Computed properties of BaEuAl8 (Cmmm)

BaEuAl8 was modelled from SrEuAl8 (Cmmm; itself made from EuAl4 by substitution) by replacing Sr by Ba.

The geometry is from PBE (VASP, 500 eV cutoff) under symmetry constraints. Values from the machine-learned potential PET-OMat-S follow a separate relaxation.

Computing times, on virtual CPUs of a shared server
Method | k-points | One run
PBE (VASP) | 6×6×5 | 4.1 min on 8 CPUs
PET-OMat-S | n/a | under 1 s on 1 CPU
One run is the wall time to compute the 10-atom cell from scratch, at fixed geometry with those k-points, plus any analysis of its bands, orbitals and charges, which differs between methods.

The density of states is a broadened average over interpolated bands, and can be 20% or more from the value at the Fermi level itself. The orbitals' densities at the program's own Fermi level add up to more than the PBE density of states. Two such values in three are over 10% too low, and some by half. PBE: Without U the 4f levels lie too near the Fermi level. The spins were started parallel, and another order may lie lower.

The crystal is orthorhombic (Cmmm). Its primitive cell in extended XYZ format, in Å:
10
Lattice="3.3982 5.487 0 -6.454 0.0285 0 0 0 6.327" pbc="T T T"
Al -3.227 0.014 4.72
Al -3.227 0.014 1.607
Al -2.679 2.12 0
Al -0.377 3.396 0
Al 1.699 2.743 1.607
Al 1.699 2.743 4.72
Al 2.254 4.853 3.164
Al -5.31 0.662 3.164
Ba 0 0 0
Eu -1.528 2.758 3.164

Property | PBE | PET-OMat-S
Formation energy (eV/atom) | −0.259 | −0.261
Spin moment per atom (μB) | 0.69 | n/a
Volume per atom (Å³) | 22.47 | 22.55
Bulk modulus (GPa) | n/a | 54
Density of states at E_F (states/eV per atom) | 0.36 | n/a

It has no band gap in PBE, and the states at the Fermi level are mainly Eu f.

At 0 K, PET-OMat-S finds no imaginary vibration in a supercell of 80 atoms.